Triclinic Cs2KRbIn4O4 from first principles

Cs2KRbIn4O4 was built from CsRbIn2O2 (Cm) by replacing 50% of the Rb by K in an ordered pattern.

HSE06: hybrid DFT (VASP), gave the structure
r2SCAN: meta-GGA DFT (VASP), relaxed for itself
MACE-MPA-0: machine-learned potential, relaxed for itself

Computing times, on virtual CPUs of a shared Intel Xeon server
Method | k-points | One run
HSE06 (VASP) | 2×2×2 | 5.9 min on 16 CPUs
r2SCAN (VASP) | 4×4×4 | 3.8 min on 6 CPUs
r2SCAN+D4 (VASP) | 4×4×4 | 8.7 min on 4 CPUs
RS-DDH (VASP) | 3×2×2 | 3.6 min on 16 CPUs
MACE-MPA-0 | n/a | under 1 s on 1 CPU
One run is the wall time to compute the 12-atom cell from scratch, at fixed geometry with those k-points, plus any analysis of its bands, orbitals and charges, which differs between methods. One run of RS-DDH (VASP) leaves out the run for its permittivity. Semilocal runs correct the energies, forces and stresses of HSE06 (VASP) for a coarse k-mesh, and a single run's time leaves them out.

The HSE06 k-mesh is coarse, which can put its gap about 0.05 eV off.

The crystal is triclinic (P1). Its primitive cell in extended XYZ format, in Å:
12
Lattice="0.0014 -7.1841 -0.0012 7.0421 1.7947 0.0758 -1.8117 3.5935 6.3325" pbc="T T T"
O 0.423 1.793 5.364
O 0.433 -1.793 5.355
O 1.162 0.02 3.037
O 1.166 -3.611 3.041
K 3.115 1.798 2.104
Rb 3.275 -1.796 2.127
In -0.274 1.795 3.286
In -0.256 -1.794 3.275
In 1.816 0.006 5.149
In 1.812 3.587 5.154
Cs 5.198 -1.797 6.387
Cs 5.207 1.797 6.378

Cs has 3 O at 3.03 to 3.29 Å; In has 3 O at 2.19 to 2.32 Å.

Property | HSE06 | r2SCAN | MACE-MPA-0
Band gap (eV) | 1.29 | 1.06 | n/a
Formation energy (eV/atom) | −1.074 | −1.255 | −1.120
Volume per atom (Å³) | 26.78 | 26.37 | 28.38
Bulk modulus (GPa) | n/a | n/a | 17
Harmonic-mean electron mass (m_e) | n/a | 0.485 | n/a
Harmonic-mean hole mass (m_e) | n/a | 1.13 | n/a

In HSE06 the gap is indirect. SOGGA typically makes a semiconductor's gap 1.2 eV too narrow. SOGGA in the program VASP disagrees on the band gap, giving 0.65 eV. Local-orbital LDA in the program SIESTA disagrees on the volume per atom, giving 24.05 Å³.

At 0 K, MACE-MPA-0 finds no imaginary vibration at the zone centre.